Computed properties of ZnInAlO4 (Imma)

The starting structure is that of ZnAl2O4 (Fd-3m), with half of the Al replaced by In in one ordered arrangement.

Method
VASP relaxed the cell in PBEsol, with PBE PAW potentials (O, Al, Zn, In_d), a 520 eV cutoff, Gaussian smearing of 0.02 eV. A copy was also relaxed with the machine-learned potential MACE-MPA-0+D3(BJ).

Computing times, on virtual CPUs of a shared server
Method | k-points | One run
PBEsol (VASP) | 6×6×6 | 3.4 min on 2 CPUs
MACE-MPA-0+D3(BJ) | n/a | under 1 s on 1 CPU
One run is the wall time to compute the 14-atom cell from scratch, at fixed geometry with those k-points, plus any analysis of its bands, orbitals and charges, which differs between methods.

Structure
{"space_group": "Imma (No. 74)", "abc_angstrom": [5.916, 6.119, 8.589], "angles": [90, 90, 90], "sites": [["O", "8h", 0, 0.0345, 0.2509], ["O", "8i", 0.2479, 0.25, 0.0269], ["Al", "4c", 0.25, 0.25, 0.25], ["Zn", "4e", 0, 0.25, 0.6237], ["In", "4a", 0, 0, 0]]}

Al has 6 O at 1.92 to 1.98 Å; Zn has 4 O at 1.97 to 2.05 Å; In has 6 O at 2.13 to 2.16 Å.

Properties
Property | PBEsol | MACE-MPA-0+D3(BJ)
Band gap (eV) | 2.11 | n/a
Formation energy (eV/atom) | −2.102 | −2.213
Volume per atom (Å³) | 11.10 | 11.30
Bulk modulus (GPa) | n/a | 169
Harmonic-mean electron mass (m_e) | 0.251 | n/a

In PBEsol the gap is direct; the valence edge is mainly O p; the conduction edge is mainly O s and Zn s.

Experiment
A sample of this composition has been made, with a cell that fits R-3m (quoted by Murat et al., 2011).

Stability
At 0 K, MACE-MPA-0+D3(BJ) finds no imaginary vibration at the zone centre.